Computed properties of Zn6SnPbO2 (Fm-3m)

Zn6SnPbO2 was derived from Ca3PbO (Pm-3m) by replacing 50% of the Pb by Sn in an ordered pattern, then replacing Ca by Zn.

Method
Structure relaxed by PBE in the program VASP. Relaxed separately: the machine-learned potential SevenNet-0.

Computing times, on virtual CPUs of a shared server
Method | k-points | One run
PBE (VASP) | 6×6×6 | 2.2 min on 1 CPU
r2SCAN (VASP) | 6×6×6 | 6.7 min on 2 CPUs
SevenNet-0 | n/a | under 1 s on 1 CPU
One run is the wall time to compute the 10-atom cell from scratch, at fixed geometry with those k-points, plus any analysis of its bands, orbitals and charges, which differs between methods.

A machine-learned potential finds that this structure, once disturbed, distorts and gains at least 241 meV per atom. The density of states is a broadened average over interpolated bands, and can be 20% or more from the value at the Fermi level itself.

Structure
The crystal is cubic (Fm-3m). Its primitive cell in JSON:
{"lattice_angstrom": [[4.3794, 0.0, 4.3794], [0.0, 4.3794, 4.3794], [0.0, -4.3794, 4.3794]], "species": ["O", "O", "Zn", "Zn", "Zn", "Zn", "Zn", "Zn", "Sn", "Pb"], "fractional": [[0.5, 0.25, 0.75], [0.5, 0.75, 0.25], [0.5, 0.0, 0.0], [0.5, 0.5, 0.5], [0.0, 0.5, 0.0], [0.0, 0.0, 0.5], [0.5, 0.0, 0.5], [0.5, 0.5, 0.0], [0.0, 0.0, 0.0], [0.0, 0.5, 0.5]]}

Properties
Method | Formation energy (eV/atom) | Volume per atom (Å³) | Density of states at E_F (states/eV per atom)
PBE | −0.094 | 16.80 | 0.35
SevenNet-0 | −0.100 | 16.70 | n/a

It has no band gap in PBE.

Stability
At 0 K, PBE finds a vibration that is very soft or unstable.